Crystal record: Fe2CoPt (Amm2)

Fe2CoPt was built from Fe2CoNi (Amm2; itself made from NiFe by substitution) by replacing Ni by Pt.

Method
We optimised the atoms and lattice with plane-wave PBE in our DFT code, keeping the symmetry. We then ran LDA (VASP) on the result. For comparison we relaxed it with the machine-learned potential MACE-MPA-0.

Computing times, on virtual CPUs of a shared Intel Xeon (Granite Rapids) server
Method | k-points | One run
PBE (our DFT code) | 5×10×10 | 2.2 min on 16 CPUs
LDA (VASP) | 5×10×10 | not given
MACE-MPA-0 | n/a | under 1 s on 1 CPU
One run is the wall time to compute the 12-atom cell from scratch, at fixed geometry with those k-points, plus any analysis of its bands, orbitals and charges, which differs between methods.

Bulk Fe2CoPt was computed with parallel spins. At its relaxed geometry under PBE, one antiparallel start ends about 20 meV per magnetic atom higher, and no other order was tried.

Structure
The crystal is orthorhombic (Amm2). Its primitive cell in fractional coordinates:
a, b, c = 7.236, 5.912, 5.912 Å; α, β, γ = 37.27°, 90°, 90°
Fe 0.7529 0.0037 0.0037
Fe 0.2471 0.0037 0.0037
Fe 0.7587 0.3264 0.3264
Fe 0.2414 0.3264 0.3264
Fe 0.7601 0.6701 0.6701
Fe 0.2399 0.6701 0.6701
Co 0 0.8318 0.8318
Co 0.5 0.1672 0.1672
Co 0 0.1678 0.1678
Pt 0.5 0.8287 0.8287
Pt 0.5 0.5054 0.5054
Pt 0 0.4986 0.4986

Properties
Property | Method and value
Formation energy (eV/atom) | PBE gives −0.087, MACE-MPA-0 gives −0.103
Spin moment per atom (μB) | PBE gives 1.87, LDA gives 1.78
Volume per atom (Å³) | PBE gives 12.76, MACE-MPA-0 gives 12.90
Bulk modulus (GPa) | MACE-MPA-0 gives 196

It has no band gap in PBE, and the states at the Fermi level are mainly Fe d and Co d. r2SCAN in our DFT code has no result, as it relaxes the crystal to another structure. The force field EAM has no result, as it relaxes the parent to another structure.

Stability
At 0 K, MACE-MPA-0 finds no imaginary vibration in a supercell of 48 atoms.